Relaxed structures: Ni5Cu3In4

In Ni5Cu3In4, one In atom in 8 (next to 3 Cu and 7 Ni) was replaced by Al or Ge. All runs used one cell of 24 atoms, in which the atoms and the lattice relaxed.

Ni5Cu3In4 (P2/m), relaxed in r2SCAN (our DFT code):
{"group": "P2/m", "cell": {"a": 5.28, "b": 4.039, "c": 7.933, "beta": 100.23}, "sites": [["Cu", "1a", 0, 0, 0], ["Cu", "1d", 0.5, 0, 0], ["Cu", "1f", 0, 0.5, 0.5], ["In", "2m", 0.3166, 0, 0.6538], ["In", "2n", 0.2966, 0.5, 0.1616], ["Ni", "1h", 0.5, 0.5, 0.5], ["Ni", "2m", 0.162, 0, 0.3282], ["Ni", "2n", 0.1862, 0.5, 0.8274]]}

Ni5Cu3In4 (P2/m), relaxed in PBEsol (our DFT code):
{"group": "P2/m", "cell": {"a": 5.263, "b": 4.004, "c": 7.94, "beta": 100.84}, "sites": [["Cu", "1a", 0, 0, 0], ["Cu", "1d", 0.5, 0, 0], ["Cu", "1f", 0, 0.5, 0.5], ["In", "2m", 0.3168, 0, 0.6536], ["In", "2n", 0.2973, 0.5, 0.1612], ["Ni", "1h", 0.5, 0.5, 0.5], ["Ni", "2m", 0.1616, 0, 0.328], ["Ni", "2n", 0.1857, 0.5, 0.8277]]}

Ni5Cu3In4 (P2/m), relaxed in r2SCAN+rVV10 (our DFT code):
{"group": "P2/m", "cell": {"a": 5.256, "b": 4.025, "c": 7.897, "beta": 100.09}, "sites": [["Cu", "1a", 0, 0, 0], ["Cu", "1d", 0.5, 0, 0], ["Cu", "1f", 0, 0.5, 0.5], ["In", "2m", 0.3168, 0, 0.6542], ["In", "2n", 0.2976, 0.5, 0.1615], ["Ni", "1h", 0.5, 0.5, 0.5], ["Ni", "2m", 0.1623, 0, 0.3284], ["Ni", "2n", 0.1852, 0.5, 0.8272]]}

Ni5Cu3In4 (P2/m), relaxed in r2SCAN-L (VASP):
{"group": "P2/m", "cell": {"a": 5.322, "b": 4.06, "c": 8.021, "beta": 100.62}, "sites": [["Cu", "1a", 0, 0, 0], ["Cu", "1d", 0.5, 0, 0], ["Cu", "1f", 0, 0.5, 0.5], ["In", "2m", 0.3165, 0, 0.6534], ["In", "2n", 0.2962, 0.5, 0.1617], ["Ni", "1h", 0.5, 0.5, 0.5], ["Ni", "2m", 0.1618, 0, 0.3279], ["Ni", "2n", 0.1871, 0.5, 0.8278]]}

Ni5Cu3In4 (P2/m), relaxed in HSE06 (our DFT code) (doubtful: it relaxed to a cell whose proportions differ from the given one's by over 8%):
{"group": "P2/m", "cell": {"a": 5.239, "b": 4.24, "c": 7.596, "beta": 92.8}, "sites": [["Cu", "1a", 0, 0, 0], ["Cu", "1d", 0.5, 0, 0], ["Cu", "1f", 0, 0.5, 0.5], ["In", "2m", 0.3109, 0, 0.6602], ["In", "2n", 0.2949, 0.5, 0.168], ["Ni", "1h", 0.5, 0.5, 0.5], ["Ni", "2m", 0.176, 0, 0.3335], ["Ni", "2n", 0.1937, 0.5, 0.8301]]}

Al substituting for In (next to 3 Cu and 7 Ni) in Ni5Cu3In4 (P2/m), 1 in 8, relaxed in r2SCAN (our DFT code):
24
Lattice="-5.2154 4.1659 0.1767 -5.2154 -4.1659 0.1767 4.9593 0 7.3466" pbc="T T T"
Cu -5.205 0 0.204
Cu -7.812 0 0.295
In -3.737 -2.08 1.348
In -3.737 2.08 1.348
Ni -6.273 -2.101 1.528
Ni -6.273 2.101 1.528
Ni 0.747 0 2.571
Ni -4.454 0 2.7
In -1.801 0 2.658
In -6.988 0 2.799
Cu -0.155 -2.087 3.767
Cu -0.155 2.087 3.767
Ni -2.822 -2.122 3.898
Ni -2.822 2.122 3.898
Al 1.58 0 4.828
Ni -0.781 0 5.027
Ni -6.369 0 5.236
In -3.793 0 5.163
Ni 0.855 -1.899 6.097
Ni 0.855 1.899 6.097
In -1.709 -2.041 6.317
In -1.709 2.041 6.317
Cu 2.366 0 7.311
Cu -5.466 0 7.698

Al substituting for In (next to 3 Cu and 7 Ni) in Ni5Cu3In4 (P2/m), 1 in 8, relaxed in PBEsol (our DFT code):
24
Lattice="-5.1951 4.1408 0.1951 -5.1951 -4.1408 0.1951 4.9129 0 7.3138" pbc="T T T"
Cu -5.184 0 0.224
Cu -7.775 0 0.32
In -3.73 -2.068 1.355
In -3.73 2.068 1.355
Ni -6.258 -2.095 1.55
Ni -6.258 2.095 1.55
Ni 0.723 0 2.556
Ni -4.452 0 2.709
In -1.812 0 2.668
In -6.978 0 2.816
Cu -0.173 -2.077 3.761
Cu -0.173 2.077 3.761
Ni -2.828 -2.108 3.899
Ni -2.828 2.108 3.899
Al 1.559 0 4.809
Ni -0.795 0 5.025
Ni -6.355 0 5.243
In -3.789 0 5.164
Ni 0.837 -1.888 6.082
Ni 0.837 1.888 6.082
In -1.718 -2.031 6.313
In -1.718 2.031 6.313
Cu 2.336 0 7.298
Cu -5.465 0 7.695

Al substituting for In (next to 3 Cu and 7 Ni) in Ni5Cu3In4 (P2/m), 1 in 8, relaxed in r2SCAN+rVV10 (our DFT code):
24
Lattice="-5.1925 4.1454 0.1842 -5.1925 -4.1454 0.1842 4.926 0 7.3186" pbc="T T T"
Cu -5.182 0 0.211
Cu -7.772 0 0.305
In -3.719 -2.07 1.348
In -3.719 2.07 1.348
Ni -6.243 -2.093 1.535
Ni -6.243 2.093 1.535
Ni 0.735 0 2.559
Ni -4.442 0 2.698
In -1.801 0 2.653
In -6.966 0 2.8
Cu -0.161 -2.077 3.758
Cu -0.161 2.077 3.758
Ni -2.814 -2.112 3.891
Ni -2.814 2.112 3.891
Al 1.561 0 4.814
Ni -0.799 0 5.015
Ni -6.342 0 5.226
In -3.776 0 5.152
Ni 0.839 -1.894 6.081
Ni 0.839 1.894 6.081
In -1.713 -2.036 6.306
In -1.713 2.036 6.306
Cu 2.345 0 7.293
Cu -5.446 0 7.678

Al substituting for In (next to 3 Cu and 7 Ni) in Ni5Cu3In4 (P2/m), 1 in 8, relaxed in r2SCAN-L (VASP):
24
Lattice="-5.2581 4.1935 0.1816 -5.2581 -4.1935 0.1816 4.9947 0 7.3955" pbc="T T T"
Cu -5.254 0 0.226
Cu -7.884 0 0.307
In -3.772 -2.087 1.36
In -3.772 2.087 1.36
Ni -6.333 -2.13 1.539
Ni -6.333 2.13 1.539
Ni 0.752 0 2.581
Ni -4.489 0 2.736
In -1.82 0 2.699
In -7.044 0 2.817
Cu -0.17 -2.102 3.794
Cu -0.17 2.102 3.794
Ni -2.866 -2.137 3.931
Ni -2.866 2.137 3.931
Al 1.604 0 4.842
Ni -0.754 0 5.07
In -3.847 0 5.217
Ni -6.448 0 5.278
Ni 0.875 -1.887 6.136
Ni 0.875 1.887 6.136
In -1.715 -2.044 6.357
In -1.715 2.044 6.357
Cu 2.398 0 7.348
Cu -5.508 0 7.747

Al substituting for In (next to 3 Cu and 7 Ni) in Ni5Cu3In4 (P2/m), 1 in 8, relaxed in HSE06 (our DFT code):
24
Lattice="-5.2134 4.199 0.1474 -5.2134 -4.199 0.1474 5.0006 0 7.4056" pbc="T T T"
Cu -7.815 0 0.243
Cu -5.207 0 0.181
In -3.74 -2.103 1.352
In -3.74 2.103 1.352
Ni -6.29 -2.121 1.477
Ni -6.29 2.121 1.477
Ni 0.806 0 2.6
Ni -4.388 0 2.681
In -1.754 0 2.656
In -6.937 0 2.759
Cu -0.13 -2.11 3.777
Cu -0.13 2.11 3.777
Ni -2.785 -2.148 3.904
Ni -2.785 2.148 3.904
Al 1.571 0 4.861
Ni -0.794 0 5.039
Ni -6.389 0 5.219
In -3.782 0 5.152
Ni 0.908 -1.92 6.141
Ni 0.908 1.92 6.141
In -1.665 -2.058 6.323
In -1.665 2.058 6.323
Cu 2.401 0 7.368
Cu -5.421 0 7.693

Ge substituting for In (next to 3 Cu and 7 Ni) in Ni5Cu3In4 (P2/m), 1 in 8, relaxed in r2SCAN (our DFT code):
24
Lattice="-5.2531 4.1725 0.1506 -5.2531 -4.1725 0.1506 5.0311 0 7.3475" pbc="T T T"
Cu -5.254 0 0.232
In -3.771 -2.086 1.328
In -3.771 2.086 1.328
Ni -6.331 -2.173 1.488
Ni -6.331 2.173 1.488
Ni 0.738 0 2.579
In -6.99 0 2.675
Ni -4.449 0 2.681
In -1.828 0 2.723
Cu -0.194 -2.14 3.746
Cu -0.194 2.14 3.746
Ni -2.866 -2.155 3.88
Ni -2.866 2.155 3.88
Ge 1.63 0 4.778
Ni -0.645 0 5.005
Ni -6.524 0 5.173
In -3.899 0 5.156
Ni 0.978 -1.837 6.076
Ni 0.978 1.837 6.076
In -1.621 -2 6.282
In -1.621 2 6.282
Cu 2.486 0 7.332
Cu -5.454 0 7.626
Cu -2.869 0 7.569

Ge substituting for In (next to 3 Cu and 7 Ni) in Ni5Cu3In4 (P2/m), 1 in 8, relaxed in PBEsol (our DFT code):
24
Lattice="-5.2305 4.1543 0.1538 -5.2305 -4.1543 0.1538 5.004 0 7.313" pbc="T T T"
Cu -5.231 0 0.233
In -3.757 -2.078 1.324
In -3.757 2.078 1.324
Ni -6.308 -2.168 1.485
Ni -6.308 2.168 1.485
Ni 0.729 0 2.57
In -6.965 0 2.667
Ni -4.435 0 2.673
In -1.827 0 2.717
Cu -0.197 -2.13 3.731
Cu -0.197 2.13 3.731
Ni -2.859 -2.146 3.864
Ni -2.859 2.146 3.864
Ge 1.627 0 4.763
Ni -0.646 0 4.988
In -3.876 0 5.137
Ni -6.484 0 5.152
Ni 0.967 -1.833 6.053
Ni 0.967 1.833 6.053
In -1.621 -1.993 6.256
In -1.621 1.993 6.256
Cu 2.468 0 7.302
Cu -2.857 0 7.538
Cu -5.432 0 7.594

Ge substituting for In (next to 3 Cu and 7 Ni) in Ni5Cu3In4 (P2/m), 1 in 8, relaxed in r2SCAN+rVV10 (our DFT code):
24
Lattice="-5.2228 4.1581 0.1463 -5.2228 -4.1581 0.1463 5.0075 0 7.3219" pbc="T T T"
Cu -5.224 0 0.226
In -3.742 -2.079 1.319
In -3.742 2.079 1.319
Ni -6.287 -2.163 1.479
Ni -6.287 2.163 1.479
Ni 0.739 0 2.571
In -6.953 0 2.66
Ni -4.425 0 2.666
In -1.816 0 2.702
Cu -0.188 -2.131 3.732
Cu -0.188 2.131 3.732
Ni -2.843 -2.147 3.863
Ni -2.843 2.147 3.863
Ge 1.619 0 4.767
Ni -0.66 0 4.984
Ni -6.473 0 5.145
In -3.859 0 5.131
Ni 0.967 -1.836 6.053
Ni 0.967 1.836 6.053
In -1.615 -1.999 6.259
In -1.615 1.999 6.259
Cu 2.471 0 7.304
Cu -2.842 0 7.537
Cu -5.414 0 7.59

Ge substituting for In (next to 3 Cu and 7 Ni) in Ni5Cu3In4 (P2/m), 1 in 8, relaxed in r2SCAN-L (VASP):
24
Lattice="-5.2984 4.2007 0.1527 -5.2984 -4.2007 0.1527 5.0731 0 7.3992" pbc="T T T"
Cu -5.299 0 0.239
In -3.811 -2.098 1.342
In -3.811 2.098 1.342
Ni -6.397 -2.201 1.494
Ni -6.397 2.201 1.494
Ni 0.738 0 2.595
In -7.048 0 2.686
Ni -4.488 0 2.709
In -1.847 0 2.761
Cu -0.205 -2.156 3.771
Cu -0.205 2.156 3.771
Ni -2.899 -2.166 3.907
Ni -2.899 2.166 3.907
Ge 1.656 0 4.801
Ni -0.629 0 5.047
Ni -6.583 0 5.205
In -3.944 0 5.201
Ni 0.997 -1.841 6.122
Ni 0.997 1.841 6.122
In -1.628 -2.008 6.321
In -1.628 2.008 6.321
Cu 2.521 0 7.394
Cu -2.904 0 7.624
Cu -5.499 0 7.679

Ge substituting for In (next to 3 Cu and 7 Ni) in Ni5Cu3In4 (P2/m), 1 in 8, relaxed in HSE06 (our DFT code):
24
Lattice="-5.2555 4.1947 0.1295 -5.2555 -4.1947 0.1295 5.0645 0 7.4057" pbc="T T T"
Cu -5.26 0 0.211
In -3.782 -2.109 1.339
In -3.782 2.109 1.339
Ni -6.359 -2.173 1.447
Ni -6.359 2.173 1.447
Ni 0.791 0 2.62
In -6.958 0 2.67
Ni -4.4 0 2.662
In -1.79 0 2.714
Ni -2.833 -2.172 3.894
Cu -5.421 -2.041 3.885
Cu -5.421 2.041 3.885
Ni -2.833 2.172 3.894
Ge 1.621 0 4.821
Ni -0.664 0 5.018
Ni -6.541 0 5.184
In -3.882 0 5.151
Ni 1.012 -1.855 6.123
Ni 1.012 1.855 6.123
In -1.597 -2.013 6.296
In -1.597 2.013 6.296
Cu 2.498 0 7.389
Cu -5.423 0 7.638
Cu -2.837 0 7.596
